Relaxed structures: GeBiSbTe4

In a sheet of GeBiSbTe4, every Te atom was replaced by S or Se. Each began in the structure of GeBiSbTe4, and the atoms and the in-plane lattice relaxed within its symmetry.

A sheet of GeBiSbS4, relaxed in r2SCAN (VASP):
14
Lattice="0 3.9204 0 -6.8084 0 0 0 0 22.571" pbc="T T F"
S -0.096 0 6.446
S -3.315 1.96 6.44
Sb -1.163 1.96 7.843
Bi -4.53 0 7.925
S -2.283 0 9.752
S -5.66 1.96 9.788
Ge 0 0 11.286
Ge -3.404 1.96 11.286
S -4.525 0 12.819
S -1.149 1.96 12.783
Bi -2.278 0 14.646
Sb -5.645 1.96 14.728
S -6.712 0 16.125
S -3.493 1.96 16.131

A sheet of GeBiSbS4, relaxed in PBEsol (GPAW):
14
Lattice="0 3.8793 0 -6.7322 0 0 0 0 22.571" pbc="T T F"
S -0.094 0 6.485
S -3.272 1.94 6.459
Bi -4.482 0 7.939
Sb -1.142 1.94 7.913
S -2.246 0 9.777
S -5.607 1.94 9.802
Ge 0 0 11.286
Ge -3.366 1.94 11.286
S -4.486 0 12.794
S -1.126 1.94 12.77
Bi -2.251 0 14.632
Sb -5.59 1.94 14.658
S -6.638 0 16.086
S -3.46 1.94 16.112

A sheet of GeBiSbSe4, relaxed in r2SCAN (VASP):
14
Lattice="0 4.0607 0 -7.0457 0 0 0 0 23.0705" pbc="T T F"
Se -3.445 2.03 6.431
Se -0.079 0 6.452
Bi -4.688 0 8.019
Sb -1.197 2.03 7.97
Se -2.349 0 9.941
Se -5.87 2.03 9.965
Ge 0 0 11.535
Ge -3.523 2.03 11.535
Se -4.697 0 13.129
Se -1.175 2.03 13.106
Bi -2.357 0 15.051
Sb -5.848 2.03 15.1
Se -6.966 0 16.619
Se -3.601 2.03 16.639

A sheet of GeBiSbSe4, relaxed in PBEsol (GPAW):
14
Lattice="0 4.0143 0 -6.9654 0 0 0 0 23.0705" pbc="T T F"
Se -0.081 0 6.489
Se -3.395 2.007 6.454
Bi -4.634 0 8.039
Sb -1.175 2.007 8.035
Se -2.316 0 9.965
Se -5.809 2.007 9.981
Ge 0 0 11.535
Ge -3.483 2.007 11.535
Se -4.65 0 13.105
Se -1.157 2.007 13.09
Bi -2.331 0 15.032
Sb -5.79 2.007 15.035
Se -6.885 0 16.581
Se -3.57 2.007 16.617
